Relaxed structures: Y4C2SeS

In Y4C2SeS, every C atom was replaced by Si or Ge. Each began in the structure of Y4C2SeS, and the atoms and the lattice relaxed within its symmetry.

Y4C2SeS (R3m), relaxed in r2SCAN (VASP):
{"group": "R3m", "cell": {"a": 3.709, "c": 79.489}, "sites": [["C", "3a", 0, 0, 0.1009], ["C", "3a", 0, 0, 0.3522], ["C", "3a", 0, 0, 0.6009], ["C", "3a", 0, 0, 0.8495], ["S", "3a", 0, 0, 0.0593], ["S", "3a", 0, 0, 0.8079], ["Se", "3a", 0, 0, 0.3094], ["Se", "3a", 0, 0, 0.558], ["Y", "3a", 0, 0, 0.0017], ["Y", "3a", 0, 0, 0.1995], ["Y", "3a", 0, 0, 0.2503], ["Y", "3a", 0, 0, 0.4509], ["Y", "3a", 0, 0, 0.4989], ["Y", "3a", 0, 0, 0.7023], ["Y", "3a", 0, 0, 0.7503], ["Y", "3a", 0, 0, 0.9509]]}

Y4C2SeS (R3m), relaxed in PBEsol (VASP):
{"group": "R3m", "cell": {"a": 3.668, "c": 78.612}, "sites": [["C", "3a", 0, 0, 0.1506], ["C", "3a", 0, 0, 0.3992], ["C", "3a", 0, 0, 0.6477], ["C", "3a", 0, 0, 0.8991], ["S", "3a", 0, 0, 0.1921], ["S", "3a", 0, 0, 0.9406], ["Se", "3a", 0, 0, 0.442], ["Se", "3a", 0, 0, 0.6905], ["Y", "3a", 0, 0, 0.0491], ["Y", "3a", 0, 0, 0.2498], ["Y", "3a", 0, 0, 0.2976], ["Y", "3a", 0, 0, 0.5013], ["Y", "3a", 0, 0, 0.549], ["Y", "3a", 0, 0, 0.7497], ["Y", "3a", 0, 0, 0.8005], ["Y", "3a", 0, 0, 0.9983]]}

Y4Si2SeS (R3m), relaxed in PBEsol (VASP):
{"group": "R3m", "cell": {"a": 3.942, "c": 83.844}, "sites": [["S", "3a", 0, 0, 0.1921], ["S", "3a", 0, 0, 0.941], ["Se", "3a", 0, 0, 0.4421], ["Se", "3a", 0, 0, 0.6909], ["Si", "3a", 0, 0, 0.1503], ["Si", "3a", 0, 0, 0.3992], ["Si", "3a", 0, 0, 0.6479], ["Si", "3a", 0, 0, 0.8991], ["Y", "3a", 0, 0, 0.0011], ["Y", "3a", 0, 0, 0.0463], ["Y", "3a", 0, 0, 0.2523], ["Y", "3a", 0, 0, 0.295], ["Y", "3a", 0, 0, 0.5036], ["Y", "3a", 0, 0, 0.5462], ["Y", "3a", 0, 0, 0.7524], ["Y", "3a", 0, 0, 0.7976]]}

Y4Ge2SeS (R3m), relaxed in PBEsol (VASP):
{"group": "R3m", "cell": {"a": 3.972, "c": 83.673}, "sites": [["Ge", "3a", 0, 0, 0.1503], ["Ge", "3a", 0, 0, 0.3991], ["Ge", "3a", 0, 0, 0.6479], ["Ge", "3a", 0, 0, 0.8991], ["S", "3a", 0, 0, 0.1922], ["S", "3a", 0, 0, 0.941], ["Se", "3a", 0, 0, 0.4421], ["Se", "3a", 0, 0, 0.6909], ["Y", "3a", 0, 0, 0.0011], ["Y", "3a", 0, 0, 0.0463], ["Y", "3a", 0, 0, 0.2523], ["Y", "3a", 0, 0, 0.295], ["Y", "3a", 0, 0, 0.5035], ["Y", "3a", 0, 0, 0.5462], ["Y", "3a", 0, 0, 0.7523], ["Y", "3a", 0, 0, 0.7975]]}
